Crystal record: Zr4HgGeC2 (P-6m2)

This crystal was modelled from Zr4ZnGeC2 (P-6m2; itself made from Ti2AlC by substitution) by replacing Zn by Hg.

Method
We optimised the atoms and lattice with plane-wave PBE in GPAW, keeping the symmetry. We then ran r2SCAN+rVV10 (VASP) on the result. For comparison we relaxed it with the machine-learned potential PET-MAD-S 1.6 and PBEsol (VASP).

Computing times, on virtual CPUs of a shared server
Method | k-points | One run
PBE (GPAW) | 12×12×3 | 1.8 min on 2 CPUs
PBEsol (VASP) | 12×12×3 | not given
r2SCAN+rVV10 (VASP) | 12×12×3 | not given
PET-MAD-S 1.6 | n/a | under 1 s on 1 CPU
One run is the wall time to compute the 8-atom cell from scratch, at fixed geometry with those k-points, plus any analysis of its bands, orbitals and charges, which differs between methods.

The density of states is a broadened average over interpolated bands, and can be 20% or more from the value at the Fermi level itself. The formation energy's elemental references include diamond-cubic C.

Structure
data_Zr4HgGeC2
_symmetry_space_group_name_H-M 'P-6m2'
_symmetry_Int_Tables_number 187
_cell_length_a 3.342
_cell_length_b 3.342
_cell_length_c 14.361
_cell_angle_alpha 90
_cell_angle_beta 90
_cell_angle_gamma 120
loop_
_atom_site_label
_atom_site_fract_x
_atom_site_fract_y
_atom_site_fract_z
C1 0.3333 0.6667 0.2595
Hg1 0 0 0
Ge1 0.6667 0.3333 0.5
Zr1 0.6667 0.3333 0.1731
Zr2 0 0 0.3482

Properties
Property | PBE | PET-MAD-S 1.6 | r2SCAN+rVV10 | PBEsol
Formation energy (eV/atom) | −0.779 | −0.838 | n/a | −0.806
Volume per atom (Å³) | 17.36 | 17.31 | n/a | 16.85
Bulk modulus (GPa) | n/a | 115 | n/a | n/a
Density of states at E_F (states/eV per atom) | 0.47 | n/a | 0.40 | 0.48

It has no band gap in PBE, and the states at the Fermi level are mainly Zr d.

Stability
At 0 K, PET-MAD-S 1.6 finds it unstable, with imaginary vibration in a supercell of 32 atoms (down to 75i cm⁻¹).